Ca3Hf2ZrO9 (Cmmm)

Ca3Hf2ZrO9 was built from Ba3Hf2ZrO9 (Cmmm; itself made from BaHfO3 by substitution) by replacing Ba by Ca.

Method
We optimised the atoms and lattice with plane-wave HSE06 in our DFT code, keeping the symmetry. We then ran the hybrid HISS+SOC (our DFT code) on the result. For comparison we relaxed it with r2SCAN (our DFT code) and the machine-learned potential SevenNet-l3i5.

Computing times, on virtual CPUs of a shared AMD EPYC server
Method | k-points | One run
HSE06 (our DFT code) | 5×5×7 | 60 s on 6 CPUs
HSE06 (VASP) | 3×3×4 | not given
r2SCAN (our DFT code) | 5×5×7 | 84 s on 1 CPU
SCAN (VASP) | 5×5×7 | not given
HISS+SOC (our DFT code) | 3×3×4 | 3.7 min on 6 CPUs
HSE06+BSE (VASP) | 4×4×5 | not given
SevenNet-l3i5 | n/a | under 1 s on 1 CPU
One run is the wall time to compute the 15-atom cell from scratch, at fixed geometry with those k-points, plus any analysis of its bands, orbitals and charges, which differs between methods. Semilocal runs correct the energies, forces and stresses of HSE06 (VASP) for a coarse k-mesh, and a single run's time leaves them out. The time of a method with +BSE in its name includes its semilocal bands and screening, but not the run whose gap it borrows.

A machine-learned potential finds that this structure, once disturbed, distorts and gains at least 111 meV per atom. HISS is a doubly range-separated hybrid on PBE, with exact exchange only at middle range.

Structure
The crystal is orthorhombic (Cmmm). Its primitive cell in POSCAR format:
Ca3Hf2ZrO9
1.0
2.8898 -8.7465 0
2.8898 8.7465 0
0 0 4.073
O Zr Ca Hf
9 1 3 2
Direct
0.6783 0.3217 0.5
0.3397 0.1751 0
0.8249 0.6603 0
0 0 0.5
0.6603 0.8249 0
0.1751 0.3397 0
0.3217 0.6783 0.5
0 0.5 0
0.5 0 0
0 0 0
0.5 0.5 0.5
0.8175 0.1825 0.5
0.1825 0.8175 0.5
0.6652 0.3348 0
0.3348 0.6652 0

Stability
At 0 K, PBEsol in our DFT code finds it unstable, with imaginary vibration at the zone centre (down to 187i cm⁻¹).

Properties
Property | Method and value
Band gap (eV) | HSE06 gives 5.17, r2SCAN gives 4.16, HISS+SOC gives 6.00
Formation energy (eV/atom) | HSE06 gives −3.280, r2SCAN gives −3.456, SevenNet-l3i5 gives −3.192
Volume per atom (Å³) | HSE06 gives 13.73, r2SCAN gives 13.74, SevenNet-l3i5 gives 14.07
Harmonic-mean electron mass (m_e) | r2SCAN gives 0.543
Highest TO phonon at Γ (cm⁻¹) | SevenNet-l3i5 gives 828

In HSE06 the gap is indirect; the conduction edge is mainly Hf d and Zr d. Excitons were added by the Bethe-Salpeter equation (HSE06+BSE, in VASP), on PBEsol bands moved rigidly to the gap of HSE06. In tests, such excitons' binding energies lay up to 35% above those of published calculations. The ions are held still. In a polar crystal their screening weakens the real binding, at times severalfold if it is well under 1 eV. The equation's k-mesh and limited bands can put its refractive index 5% off, or 10% near the absorption edge. HSE06's gap is often 1 to 3 eV too narrow in a wide-gap crystal, and about 1 eV in a thin film, which puts the excitons too low by as much, and an index up to 15% too high. In HSE06+BSE, the lowest direct exciton's binding energy is 0.51 eV and the mean refractive index at 589 nm is 2.12. The binding energy counts from the smallest direct gap, and that exciton is dark or weak.